Relaxed structures: Ge3C2

Biaxial strain was applied to Ge3C2 in the (001) plane. Positive strain is tensile. The atoms and the rest of the lattice relaxed, so that the only stress is the imposed one.

Ge3C2 (Cm), -0.75% biaxial strain in the (001) plane, relaxed in PBE (GPAW):
{"group": "Cm", "cell": {"a": 19.307, "b": 3.059, "c": 4.894, "beta": 103.7}, "sites": [["C", "2a", 0.0277, 0.5, 0.2386], ["C", "2a", 0.0834, 0.5, 0.0709], ["C", "2a", 0.0911, 0, 0.8973], ["C", "2a", 0.2927, 0, 0.0056], ["Ge", "2a", 0.0253, 0, 0.4927], ["Ge", "2a", 0.1791, 0.5, 0.3791], ["Ge", "2a", 0.1894, 0, 0.7884], ["Ge", "2a", 0.2946, 0.5, 0.2559], ["Ge", "2a", 0.4079, 0, 0.019], ["Ge", "2a", 0.4086, 0.5, 0.6025]]}

Ge3C2 (Cm), +0.75% biaxial strain in the (001) plane, relaxed in PBE (GPAW):
{"group": "Cm", "cell": {"a": 19.599, "b": 3.105, "c": 4.84, "beta": 103.99}, "sites": [["C", "2a", 0.2099, 0.5, 0.9962], ["C", "2a", 0.4084, 0.5, 0.1015], ["C", "2a", 0.4158, 0, 0.9238], ["C", "2a", 0.4716, 0, 0.7603], ["Ge", "2a", 0.0906, 0.5, 0.9803], ["Ge", "2a", 0.091, 0, 0.4022], ["Ge", "2a", 0.2059, 0, 0.7471], ["Ge", "2a", 0.312, 0.5, 0.212], ["Ge", "2a", 0.3204, 0, 0.6194], ["Ge", "2a", 0.4745, 0.5, 0.5072]]}

Ge3C2 (Cm), +1.5% biaxial strain in the (001) plane, relaxed in PBE (GPAW):
{"group": "Cm", "cell": {"a": 19.742, "b": 3.128, "c": 4.817, "beta": 104.1}, "sites": [["C", "2a", 0.2118, 0.5, 0.4262], ["C", "2a", 0.4082, 0.5, 0.7159], ["C", "2a", 0.4154, 0, 0.9097], ["C", "2a", 0.4714, 0, 0.1828], ["Ge", "2a", 0.0882, 0.5, 0.1979], ["Ge", "2a", 0.091, 0, 0.7769], ["Ge", "2a", 0.2064, 0, 0.663], ["Ge", "2a", 0.313, 0.5, 0.4134], ["Ge", "2a", 0.3203, 0, 0.0222], ["Ge", "2a", 0.4744, 0.5, 0.4421]]}

Ge3C2 (Cm), +1.5% biaxial strain in the (001) plane, other dimensions held, relaxed in PBE (GPAW):
{"group": "Cm", "cell": {"a": 19.745, "b": 3.128, "c": 4.87, "beta": 104.06}, "sites": [["C", "2a", 0.2121, 0.5, 0.9969], ["C", "2a", 0.4083, 0.5, 0.0999], ["C", "2a", 0.4153, 0, 0.9207], ["C", "2a", 0.471, 0, 0.7591], ["Ge", "2a", 0.0882, 0.5, 0.9791], ["Ge", "2a", 0.0912, 0, 0.4051], ["Ge", "2a", 0.2064, 0, 0.7514], ["Ge", "2a", 0.3131, 0.5, 0.2133], ["Ge", "2a", 0.3202, 0, 0.6175], ["Ge", "2a", 0.4743, 0.5, 0.5069]]}
